Relaxed structures: ScAl2

The amount of Hf in ScAl2 was varied, by putting it in place of one Sc atom in cells of 48, 24 and 12 atoms. In each cell the atoms and the lattice relaxed.

ScAl2 (Fd-3m), relaxed in r2SCAN+D3(BJ) (our DFT code):
{"group": "Fd-3m", "origin": 2, "cell": {"a": 7.514}, "sites": [["Al", "16d", 0, 0, 0.5], ["Sc", "8a", 0.125, 0.125, 0.125]]}

Hf substituting for Sc in ScAl2 (Fd-3m), 6.25% Hf, relaxed in r2SCAN (our DFT code):
{"group": "F-43m", "cell": {"a": 15.093}, "sites": [["Al", "16e", 0.0625, 0.0625, 0.0625], ["Al", "16e", 0.0627, 0.0627, 0.5627], ["Al", "48h", 0.0624, 0.1875, 0.1875], ["Al", "48h", 0.0636, 0.188, 0.688], ["Hf", "4d", 0.25, 0.25, 0.75], ["Sc", "4c", 0.25, 0.25, 0.25], ["Sc", "16e", 0.125, 0.125, 0.375], ["Sc", "16e", 0.1255, 0.1255, 0.8745], ["Sc", "24f", 0, 0, 0.2499]]}

Hf substituting for Sc in ScAl2 (Fd-3m), 6.25% Hf, relaxed in PBEsol (our DFT code):
{"group": "F-43m", "cell": {"a": 15.035}, "sites": [["Al", "16e", 0.0625, 0.0625, 0.0625], ["Al", "16e", 0.0627, 0.0627, 0.5627], ["Al", "48h", 0.0624, 0.1875, 0.1875], ["Al", "48h", 0.0635, 0.188, 0.688], ["Hf", "4d", 0.25, 0.25, 0.75], ["Sc", "4c", 0.25, 0.25, 0.25], ["Sc", "16e", 0.125, 0.125, 0.375], ["Sc", "16e", 0.1255, 0.1255, 0.8745], ["Sc", "24f", 0, 0, 0.2499]]}

Hf substituting for Sc in ScAl2 (Fd-3m), 6.25% Hf, relaxed in r2SCAN+D3(BJ) (our DFT code):
{"group": "F-43m", "cell": {"a": 15.009}, "sites": [["Al", "16e", 0.0625, 0.0625, 0.0625], ["Al", "16e", 0.0627, 0.0627, 0.5627], ["Al", "48h", 0.0624, 0.1875, 0.1875], ["Al", "48h", 0.0635, 0.188, 0.688], ["Hf", "4d", 0.25, 0.25, 0.75], ["Sc", "4c", 0.25, 0.25, 0.25], ["Sc", "16e", 0.125, 0.125, 0.375], ["Sc", "16e", 0.1255, 0.1255, 0.8745], ["Sc", "24f", 0, 0, 0.2499]]}

Hf substituting for Sc in ScAl2 (Fd-3m), 12.5% Hf, relaxed in r2SCAN (our DFT code):
{"group": "P-43m", "cell": {"a": 7.538}, "sites": [["Al", "4e", 0.3746, 0.3746, 0.6254], ["Al", "12i", 0.124, 0.124, 0.6269], ["Hf", "1a", 0, 0, 0], ["Sc", "3c", 0, 0.5, 0.5], ["Sc", "4e", 0.249, 0.249, 0.249]]}

Hf substituting for Sc in ScAl2 (Fd-3m), 12.5% Hf, relaxed in PBEsol (our DFT code):
{"group": "P-43m", "cell": {"a": 7.509}, "sites": [["Al", "4e", 0.3746, 0.3746, 0.6254], ["Al", "12i", 0.124, 0.124, 0.6268], ["Hf", "1a", 0, 0, 0], ["Sc", "3c", 0, 0.5, 0.5], ["Sc", "4e", 0.249, 0.249, 0.249]]}

Hf substituting for Sc in ScAl2 (Fd-3m), 12.5% Hf, relaxed in r2SCAN+D3(BJ) (our DFT code):
{"group": "P-43m", "cell": {"a": 7.496}, "sites": [["Al", "4e", 0.3746, 0.3746, 0.6254], ["Al", "12i", 0.1241, 0.1241, 0.6267], ["Hf", "1a", 0, 0, 0], ["Sc", "3c", 0, 0.5, 0.5], ["Sc", "4e", 0.2492, 0.2492, 0.2492]]}

Hf substituting for Sc in ScAl2 (Fd-3m), 25% Hf, relaxed in r2SCAN (our DFT code):
{"group": "P-4m2", "cell": {"a": 5.316, "c": 7.521}, "sites": [["Al", "4j", 0, 0.2516, 0.1231], ["Al", "4k", 0.2511, 0.5, 0.3728], ["Hf", "1b", 0.5, 0.5, 0], ["Sc", "1d", 0, 0, 0.5], ["Sc", "2g", 0, 0.5, 0.7518]]}

Hf substituting for Sc in ScAl2 (Fd-3m), 25% Hf, relaxed in PBEsol (our DFT code):
{"group": "P-4m2", "cell": {"a": 5.296, "c": 7.494}, "sites": [["Al", "4j", 0, 0.2515, 0.1232], ["Al", "4k", 0.2511, 0.5, 0.373], ["Hf", "1b", 0.5, 0.5, 0], ["Sc", "1d", 0, 0, 0.5], ["Sc", "2g", 0, 0.5, 0.752]]}

Hf substituting for Sc in ScAl2 (Fd-3m), 25% Hf, relaxed in PBE (GPAW):
{"group": "P-4m2", "cell": {"a": 5.341, "c": 7.554}, "sites": [["Al", "4j", 0, 0.2514, 0.1233], ["Al", "4k", 0.251, 0.5, 0.3731], ["Hf", "1b", 0.5, 0.5, 0], ["Sc", "1d", 0, 0, 0.5], ["Sc", "2g", 0, 0.5, 0.7519]]}

Hf substituting for Sc in ScAl2 (Fd-3m), 25% Hf, relaxed in r2SCAN+D3(BJ) (our DFT code):
{"group": "P-4m2", "cell": {"a": 5.287, "c": 7.48}, "sites": [["Al", "4j", 0, 0.2515, 0.1232], ["Al", "4k", 0.2511, 0.5, 0.3729], ["Hf", "1b", 0.5, 0.5, 0], ["Sc", "1d", 0, 0, 0.5], ["Sc", "2g", 0, 0.5, 0.7516]]}
